Relaxed structures: Pd6AuSb2

Films of Pd6AuSb2 with (010) faces were cut to different thicknesses. Each has the bulk's composition, and bare surfaces. Indices refer to the conventional cell of the ordered crystal (C2/m). The in-plane lattice was held at the bulk's, and all atoms relaxed.

The (010) surface of Pd6AuSb2 (C2/m), 4.1 Å film, relaxed in r2SCAN:
18
Lattice="8.4524 0.0088 0 -2.0314 8.4583 0 0 0 15.0668" pbc="T T F"
Au -1.016 4.229 6.322
Pd 4.35 1.378 6.521
Pd 2.071 7.089 6.521
Pd 7.275 1.355 6.579
Pd 4.649 4.201 6.568
Pd 1.772 4.266 6.568
Pd -0.854 7.112 6.579
Sb 1.656 1.544 6.655
Sb 4.765 6.923 6.655
Sb 5.781 2.694 8.412
Sb 0.64 5.773 8.412
Pd 2.787 0.037 8.499
Pd 0.162 2.883 8.488
Pd 3.087 2.86 8.546
Pd 3.334 5.607 8.546
Pd 6.259 5.584 8.488
Pd 3.634 8.43 8.499
Au 0 0 8.745

The (010) surface of Pd6AuSb2 (C2/m), 4.1 Å film, relaxed in PBEsol:
18
Lattice="8.3824 0.0007 0 -2.0226 8.3922 0 0 0 15.0668" pbc="T T F"
Au -1.011 4.196 6.347
Pd 4.32 1.359 6.538
Pd 2.04 7.034 6.538
Pd 7.212 1.334 6.582
Sb 1.627 1.527 6.633
Pd 1.758 4.24 6.581
Pd 4.602 4.153 6.581
Sb 4.733 6.866 6.633
Pd -0.852 7.059 6.582
Sb 5.744 2.67 8.434
Sb 0.616 5.723 8.434
Pd 2.77 0.044 8.486
Pd 3.051 2.838 8.529
Pd 0.159 2.862 8.485
Pd 6.201 5.531 8.485
Pd 3.309 5.555 8.529
Pd 3.59 8.349 8.486
Au 0 0 8.72

The (010) surface of Pd6AuSb2 (C2/m), 6.2 Å film, relaxed in r2SCAN:
27
Lattice="8.4524 0.0088 0 -2.0314 8.4583 0 0 0 17.1336" pbc="T T F"
Au -1.016 4.229 6.288
Sb 1.661 1.551 6.541
Sb 4.76 6.916 6.541
Pd 4.354 1.377 6.586
Pd 7.248 1.42 6.569
Pd 4.707 4.173 6.63
Pd 1.714 4.294 6.63
Pd -0.827 7.047 6.569
Pd 2.067 7.09 6.586
Au 0 0 8.567
Pd 2.757 0.085 8.567
Sb 5.745 2.614 8.567
Pd 0.088 2.943 8.567
Pd 2.999 2.861 8.567
Pd 6.333 5.524 8.567
Pd 3.422 5.606 8.567
Sb 0.676 5.853 8.567
Pd 3.664 8.382 8.567
Pd 4.354 1.377 10.548
Pd 4.707 4.173 10.504
Pd 1.714 4.294 10.504
Pd 2.067 7.09 10.548
Pd 7.248 1.42 10.565
Sb 1.661 1.551 10.593
Sb 4.76 6.916 10.593
Pd -0.827 7.047 10.565
Au -1.016 4.229 10.846

The (010) surface of Pd6AuSb2 (C2/m), 6.2 Å film, relaxed in PBEsol:
27
Lattice="8.3824 0.0007 0 -2.0226 8.3922 0 0 0 17.1336" pbc="T T F"
Au -1.011 4.196 6.355
Sb 1.646 1.523 6.534
Sb 4.714 6.87 6.534
Pd 4.325 1.362 6.61
Pd 7.189 1.383 6.575
Pd 4.642 4.147 6.636
Pd 1.718 4.246 6.636
Pd -0.83 7.009 6.575
Pd 2.035 7.031 6.61
Au 0 0 8.567
Pd 2.741 0.082 8.567
Sb 5.73 2.619 8.567
Pd 2.991 2.841 8.567
Pd 0.131 2.875 8.567
Pd 6.229 5.518 8.567
Pd 3.368 5.552 8.567
Sb 0.63 5.774 8.567
Pd 3.618 8.311 8.567
Pd 4.325 1.362 10.524
Pd 4.642 4.147 10.498
Pd 1.718 4.246 10.498
Pd 2.035 7.031 10.524
Pd 7.189 1.383 10.558
Sb 1.646 1.523 10.6
Sb 4.714 6.87 10.6
Pd -0.83 7.009 10.558
Au -1.011 4.196 10.779

The (010) surface of Pd6AuSb2 (C2/m), 8.3 Å film, relaxed in r2SCAN:
36
Lattice="8.4524 0.0088 0 -2.0314 8.4583 0 0 0 19.2004" pbc="T T F"
Pd 4.425 1.343 6.512
Sb 1.785 1.491 6.45
Sb 4.636 6.976 6.45
Pd 1.996 7.124 6.512
Pd 7.44 1.136 6.639
Au -1.016 4.229 6.637
Pd 1.769 4.2 6.585
Pd 4.652 4.267 6.585
Pd -1.019 7.331 6.639
Sb 5.817 2.599 8.387
Sb 0.604 5.868 8.387
Pd 0.449 2.62 8.527
Pd 5.972 5.847 8.527
Pd 2.755 0.106 8.609
Pd 3.185 2.869 8.568
Pd 3.236 5.598 8.568
Pd 3.666 8.361 8.609
Au 0 0 8.992
Au -1.016 4.229 10.208
Pd 4.252 1.369 10.632
Pd 4.682 4.132 10.592
Pd 1.739 4.335 10.592
Pd 2.169 7.098 10.632
Pd 6.988 1.618 10.673
Pd -0.567 6.849 10.673
Sb 1.619 1.639 10.813
Sb 4.801 6.828 10.813
Au 0 0 12.564
Pd 5.667 0.038 12.616
Pd -0.003 3.102 12.562
Pd 6.424 5.365 12.562
Pd 0.753 8.429 12.616
Pd 3.012 2.895 12.688
Pd 3.409 5.572 12.688
Sb 5.652 2.747 12.75
Sb 0.769 5.72 12.75

The (010) surface of Pd6AuSb2 (C2/m), 8.3 Å film, relaxed in PBEsol:
36
Lattice="8.3824 0.0007 0 -2.0226 8.3922 0 0 0 19.2004" pbc="T T F"
Sb 1.751 1.493 6.486
Sb 4.609 6.9 6.486
Pd 7.347 1.145 6.616
Pd 4.388 1.33 6.585
Au -1.011 4.196 6.571
Pd 1.758 4.189 6.621
Pd 4.602 4.204 6.621
Pd 1.971 7.063 6.585
Pd -0.987 7.248 6.616
Sb 5.782 2.606 8.435
Sb 0.578 5.787 8.435
Pd 0.35 2.652 8.526
Pd 6.009 5.741 8.526
Pd 2.732 0.093 8.628
Pd 3.107 2.841 8.594
Pd 3.253 5.552 8.594
Pd 3.628 8.3 8.628
Au 0 0 8.883
Au -1.011 4.196 10.318
Pd 4.264 1.356 10.607
Pd 4.639 4.104 10.573
Pd 1.721 4.289 10.573
Pd 2.096 7.037 10.607
Pd 7.021 1.545 10.674
Pd -0.661 6.848 10.674
Sb 1.589 1.591 10.765
Sb 4.771 6.802 10.765
Au 0 0 12.63
Pd 5.613 0.008 12.579
Pd 2.983 2.867 12.616
Pd 0.024 3.052 12.584
Pd 6.336 5.341 12.584
Pd 3.377 5.526 12.616
Pd 0.747 8.385 12.579
Sb 5.62 2.704 12.715
Sb 0.739 5.689 12.715
